Relaxed structures: CoNiF4

Shear strain was applied to CoNiF4 between [001] and [010]. The strain is the decrease of the right angle between them, in hundredths of a radian. Indices refer to the conventional cell of the ordered crystal (Cmmm). On the tetragonal axes of the simpler crystal in which Co and Ni aren't told apart, [001] is of the type <001> and [010] is of the type <110>. Only the atoms relaxed in the strained cells.

CoNiF4 (Cmmm), +1.2% shear strain between [001] and [010], spin-polarized, relaxed in PBE (VASP):
{"group": "C2/m", "cell": {"a": 6.694, "b": 6.673, "c": 3.127, "beta": 90.69}, "sites": [["Co", "2a", 0, 0, 0], ["F", "4g", 0, 0.3037, 0], ["F", "4i", 0.1985, 0, 0.5021], ["Ni", "2d", 0, 0.5, 0.5]]}

CoNiF4 (Cmmm), +2.4% shear strain between [001] and [010], spin-polarized, relaxed in PBE (VASP):
{"group": "C2/m", "cell": {"a": 6.695, "b": 6.673, "c": 3.128, "beta": 91.38}, "sites": [["Co", "2a", 0, 0, 0], ["F", "4g", 0, 0.3037, 0], ["F", "4i", 0.1986, 0, 0.5042], ["Ni", "2d", 0, 0.5, 0.5]]}

CoNiF4 (Cmmm), +3.6% shear strain between [001] and [010], spin-polarized, relaxed in PBE (VASP):
{"group": "C2/m", "cell": {"a": 6.695, "b": 6.673, "c": 3.128, "beta": 92.06}, "sites": [["Co", "2a", 0, 0, 0], ["F", "4g", 0, 0.3036, 0], ["F", "4i", 0.1986, 0, 0.5063], ["Ni", "2d", 0, 0.5, 0.5]]}
